Relaxed structures: Hf3Ti2Ga3

One point defect at a time was put into Hf3Ti2Ga3: Ti vacancy; Ti-on-Ga antisite. The perfect cell has 32 atoms. Its lattice was held, and the atoms relaxed.

Hf3Ti2Ga3 (P63/mcm), relaxed in LDA (GPAW):
{"group": "P6_3/mcm", "cell": {"a": 7.735, "c": 5.309}, "sites": [["Ga", "6g", 0, 0.4019, 0.75], ["Hf", "6g", 0, 0.2398, 0.25], ["Ti", "4d", "1/3", "2/3", 0]]}

A neutral Ti vacancy in Hf3Ti2Ga3 (P63/mcm), 32-atom cell, relaxed in LDA (GPAW):
{"group": "P312", "cell": {"a": 7.735, "c": 10.618}, "sites": [["Ga", "6l", 0.3308, 0.067, 0.6263], ["Ga", "6l", 0.3354, 0.0726, 0.1234], ["Hf", "6l", 0.092, 0.4249, 0.3743], ["Hf", "6l", 0.0943, 0.4301, 0.8755], ["Ti", "1b", 0, 0, 0.5], ["Ti", "1e", "2/3", "1/3", 0], ["Ti", "1f", "2/3", "1/3", 0.5], ["Ti", "2g", 0, 0, 0.238], ["Ti", "2i", "2/3", "1/3", 0.2512]]}

A neutral Ti-on-Ga antisite in Hf3Ti2Ga3 (P63/mcm), 32-atom cell, relaxed in LDA (GPAW):
{"group": "Amm2", "cell": {"a": 10.618, "b": 13.397, "c": 7.735}, "sites": [["Ga", "2a", 0, 0, 0.6029], ["Ga", "4c", 0.2577, 0, 0.406], ["Ga", "4d", 0, 0.2014, 0.2037], ["Ga", "4e", 0.5, 0.2005, 0.1932], ["Ga", "8f", 0.2466, 0.2015, 0.8014], ["Hf", "2a", 0, 0, 0.2487], ["Hf", "2b", 0.5, 0, 0.2279], ["Hf", "4c", 0.2513, 0, 0.7655], ["Hf", "4d", 0, 0.1192, 0.8842], ["Hf", "4e", 0.5, 0.1184, 0.8679], ["Hf", "8f", 0.25, 0.1209, 0.1219], ["Ti", "2b", 0.5, 0, 0.5867], ["Ti", "8f", 0.1244, 0.1653, 0.5017], ["Ti", "8f", 0.3747, 0.1678, 0.4982]]}
